Relaxed structures: In4Sb3As

In In4Sb3As, every As atom was replaced by N or P. Each began in the structure of In4Sb3As, and the atoms and the lattice relaxed within its symmetry.

In4Sb3N (P-43m), relaxed in PBE (VASP):
{"group": "P-43m", "cell": {"a": 6.232}, "sites": [["In", "4e", 0.288, 0.288, 0.712], ["N", "1b", 0.5, 0.5, 0.5], ["Sb", "3d", 0, 0, 0.5]]}

In4Sb3P (P-43m), held on the lattice of In4Sb3As, relaxed in PBE (VASP):
{"group": "P-43m", "cell": {"a": 6.524}, "sites": [["In", "4e", 0.263, 0.263, 0.737], ["P", "1b", 0.5, 0.5, 0.5], ["Sb", "3d", 0, 0, 0.5]]}
